Relaxed structures: BaCu2GaSe4

One point defect at a time was put into BaCu2GaSe4: Ga-on-Cu antisite; Ga-on-Se antisite. The perfect cell has 32 atoms. Its lattice was held, and the atoms relaxed.

BaCu2GaSe4 (I-42m), relaxed in r2SCAN:
{"group": "I-42m", "cell": {"a": 6.747, "c": 8.486}, "sites": [["Ba", "2a", 0, 0, 0], ["Cu", "4d", 0, 0.5, 0.25], ["Ga", "2b", 0, 0, 0.5], ["Se", "8i", 0.2011, 0.2011, 0.6722]]}

BaCu2GaSe4 (I-42m), relaxed in PBEsol:
{"group": "I-42m", "cell": {"a": 6.68, "c": 8.343}, "sites": [["Ba", "2a", 0, 0, 0], ["Cu", "4d", 0, 0.5, 0.25], ["Ga", "2b", 0, 0, 0.5], ["Se", "8i", 0.203, 0.203, 0.6757]]}

BaCu2GaSe4 (I-42m), relaxed in r2SCAN+D3(BJ)-ATM:
{"group": "I-42m", "cell": {"a": 6.732, "c": 8.383}, "sites": [["Ba", "2a", 0, 0, 0], ["Cu", "4d", 0, 0.5, 0.25], ["Ga", "2b", 0, 0, 0.5], ["Se", "8i", 0.2016, 0.2016, 0.6728]]}

A neutral Ga-on-Cu antisite in BaCu2GaSe4 (I-42m), 32-atom cell, relaxed in r2SCAN:
{"group": "I-4", "cell": {"a": 9.541, "c": 16.971}, "sites": [["Ba", "8g", 0.245, 0.2519, 0.375], ["Cu", "2a", 0, 0, 0], ["Cu", "2b", 0, 0, 0.5], ["Cu", "2c", 0, 0.5, 0.25], ["Cu", "4e", 0, 0, 0.2324], ["Cu", "4f", 0, 0.5, 0.0046], ["Ga", "2d", 0, 0.5, 0.75], ["Ga", "8g", 0.2421, 0.2422, 0.1199], ["Se", "8g", 0.0428, 0.7503, 0.9653], ["Se", "8g", 0.0481, 0.2448, 0.2095], ["Se", "8g", 0.0521, 0.7505, 0.4614], ["Se", "8g", 0.0524, 0.2607, 0.7036]]}

A neutral Ga-on-Cu antisite in BaCu2GaSe4 (I-42m), 32-atom cell, relaxed in PBEsol:
{"group": "I-4", "cell": {"a": 9.446, "c": 16.687}, "sites": [["Ba", "8g", 0.2451, 0.253, 0.3749], ["Cu", "2a", 0, 0, 0], ["Cu", "2b", 0, 0, 0.5], ["Cu", "2c", 0, 0.5, 0.25], ["Cu", "4e", 0, 0, 0.2367], ["Cu", "4f", 0, 0.5, 0.0026], ["Ga", "2d", 0, 0.5, 0.75], ["Ga", "8g", 0.2433, 0.2445, 0.12], ["Se", "8g", 0.0414, 0.7498, 0.9656], ["Se", "8g", 0.0471, 0.247, 0.211], ["Se", "8g", 0.0496, 0.7504, 0.4644], ["Se", "8g", 0.0502, 0.2531, 0.7064]]}

A neutral Ga-on-Cu antisite in BaCu2GaSe4 (I-42m), 32-atom cell, relaxed in r2SCAN+D3(BJ)-ATM:
{"group": "I-4", "cell": {"a": 9.52, "c": 16.766}, "sites": [["Ba", "8g", 0.2452, 0.252, 0.3748], ["Cu", "2a", 0, 0, 0], ["Cu", "2b", 0, 0, 0.5], ["Cu", "2c", 0, 0.5, 0.25], ["Cu", "4e", 0, 0, 0.2329], ["Cu", "4f", 0, 0.5, 0.0044], ["Ga", "2d", 0, 0.5, 0.75], ["Ga", "8g", 0.2423, 0.2428, 0.1199], ["Se", "8g", 0.0424, 0.7502, 0.9653], ["Se", "8g", 0.0476, 0.2452, 0.2098], ["Se", "8g", 0.0513, 0.7506, 0.462], ["Se", "8g", 0.0519, 0.2594, 0.7042]]}

A neutral Ga-on-Se antisite in BaCu2GaSe4 (I-42m), 32-atom cell, relaxed in r2SCAN:
32
Lattice="6.7467 -6.7467 0 -6.7467 -6.7467 0 0 -6.7467 -8.4857" pbc="T T T"
Ga -3.446 -10.192 -8.463
Ba 0.057 -13.436 -8.426
Se 4.787 -11.499 -7.075
Se 1.994 -8.706 -7.075
Se 1.946 -15.698 -6.896
Se -2.204 -11.548 -6.896
Cu -0.07 -16.884 -6.58
Cu -3.39 -13.564 -6.58
Cu 3.422 -13.422 -6.13
Cu 0.072 -10.071 -6.13
Ga -5.337 -12.084 -5.982
Se -1.383 -14.876 -5.731
Se 1.356 -12.138 -5.682
Se -1.251 -7.998 -5.734
Ga -0.033 -13.526 -4.292
Ba 3.376 -10.118 -4.255
Ba -3.223 -9.97 -4.106
Ga 0.013 -6.734 -4.11
Se -1.385 -12.167 -2.859
Se -5.42 -8.132 -2.859
Se 1.403 -8.087 -2.768
Se -1.34 -5.344 -2.768
Cu 0.002 -10.15 -2.114
Cu -3.403 -6.745 -2.114
Cu 3.384 -6.73 -2.123
Cu 0.017 -3.363 -2.123
Se 1.969 -11.524 -1.439
Se 4.643 -8.85 -1.432
Se -1.944 -8.691 -1.397
Se 2.064 -4.682 -1.418
Ba 6.636 -6.858 -0.21
Ga -3.311 -10.058 -0.004

A neutral Ga-on-Se antisite in BaCu2GaSe4 (I-42m), 32-atom cell, relaxed in PBEsol:
32
Lattice="6.6795 -6.6795 0 -6.6795 -6.6795 0 0 -6.6795 -8.3433" pbc="T T T"
Ga -3.292 -16.651 -8.331
Ba 0.055 -13.304 -8.297
Ga -3.379 -10.059 -8.314
Se 4.729 -11.418 -6.914
Se 1.941 -8.63 -6.914
Se 1.944 -15.494 -6.746
Se -2.135 -11.415 -6.746
Cu -0.085 -16.688 -6.488
Cu -3.329 -13.444 -6.488
Cu 3.35 -13.374 -6.051
Cu -0.015 -10.009 -6.051
Ga -5.245 -11.924 -5.959
Se -1.241 -7.921 -5.651
Se -1.389 -14.748 -5.648
Se 1.345 -12.014 -5.627
Ga -0.031 -13.39 -4.218
Ba 3.318 -10.041 -4.186
Ga 0.071 -6.609 -4.072
Ba -3.186 -9.865 -4.028
Se -1.368 -12.022 -2.779
Se -5.343 -8.048 -2.779
Se 1.393 -8.024 -2.69
Se -1.344 -5.286 -2.69
Cu 0.007 -10.04 -2.068
Cu -3.36 -6.672 -2.068
Cu 3.353 -6.662 -2.088
Cu 0.017 -3.327 -2.088
Se 4.613 -8.746 -1.483
Se 1.937 -11.422 -1.375
Se -1.917 -8.597 -1.373
Se 2.03 -4.65 -1.439
Ba 6.557 -6.802 -0.184

A neutral Ga-on-Se antisite in BaCu2GaSe4 (I-42m), 32-atom cell, relaxed in r2SCAN+D3(BJ)-ATM:
32
Lattice="6.7319 -6.7319 0 -6.7319 -6.7319 0 0 -6.7319 -8.3832" pbc="T T T"
Ga -3.305 -16.769 -8.38
Ga -3.428 -10.16 -8.365
Ba 0.056 -13.407 -8.33
Se 4.776 -11.48 -6.977
Se 1.983 -8.687 -6.977
Se 1.945 -15.65 -6.81
Se -2.186 -11.518 -6.81
Cu -0.069 -16.843 -6.502
Cu -3.38 -13.532 -6.502
Cu 3.395 -13.429 -6.064
Cu 0.035 -10.069 -6.064
Ga -5.316 -12.048 -5.918
Se -1.382 -14.846 -5.663
Se -1.259 -7.991 -5.664
Se 1.355 -12.108 -5.62
Ga -0.03 -13.494 -4.238
Ba 3.364 -10.1 -4.205
Ba -3.225 -9.957 -4.055
Ga 0.022 -6.71 -4.073
Se -1.379 -12.132 -2.815
Se -5.4 -8.111 -2.815
Se 1.402 -8.07 -2.732
Se -1.338 -5.33 -2.732
Cu 0.006 -10.12 -2.093
Cu -3.388 -6.726 -2.093
Cu 3.378 -6.713 -2.096
Cu 0.019 -3.354 -2.096
Se 1.964 -11.499 -1.418
Se 4.643 -8.821 -1.428
Se -1.938 -8.67 -1.382
Se 2.057 -4.675 -1.405
Ba 6.623 -6.841 -0.193
